Ni3Au2Zn3 (P-4m2)

The starting structure is that of AuCu3 (Pm-3m), with Cu replaced by equal parts of Ni and Zn in one ordered arrangement.

Method
Structure relaxed by r2SCAN in the program VASP. Also run on that structure: all-electron PBEsol (FLEUR). Relaxed separately: the machine-learned potential PET-OMat-S.

Computing times, on virtual CPUs of a shared Intel Xeon server
Method | k-points | One run
r2SCAN (VASP) | 10×10×5 | not given
PBEsol (FLEUR) | 10×10×5 | 7.2 min on 4 CPUs
SCAN (VASP) | 10×10×5 | not given
PET-OMat-S | n/a | under 1 s on 1 CPU
One run is the wall time to compute the 8-atom cell from scratch, at fixed geometry with those k-points, plus any analysis of its bands, orbitals and charges, which differs between methods.

The properties listed below are for a state with no moment on Ni. The density of states is a broadened average over interpolated bands, and can be 20% or more from the value at the Fermi level itself.

Structure
The crystal is tetragonal (P-4m2). Its primitive cell in fractional coordinates:
a, b, c = 3.753, 3.753, 7.529 Å; α, β, γ = 90°, 90°, 90°
Ni 0.5 0.5 0
Ni 0 0.5 0.2429
Ni 0.5 0 0.7571
Zn 0.5 0 0.2414
Zn 0.5 0.5 0.5
Zn 0 0.5 0.7586
Au 0 0 0
Au 0 0 0.5

Stability
At 0 K, PET-OMat-S finds no imaginary vibration in a supercell of 32 atoms.

Properties
Property | Method and value
Formation energy (eV/atom) | r2SCAN gives −0.131, PET-OMat-S gives −0.142
Bulk modulus (GPa) | PET-OMat-S gives 140
Density of states within 0.4 eV of E_F (states/eV per atom) | r2SCAN gives 0.54, PBEsol gives 0.60

LDA in the program GPAW has no result, as it didn't converge within the allowed steps.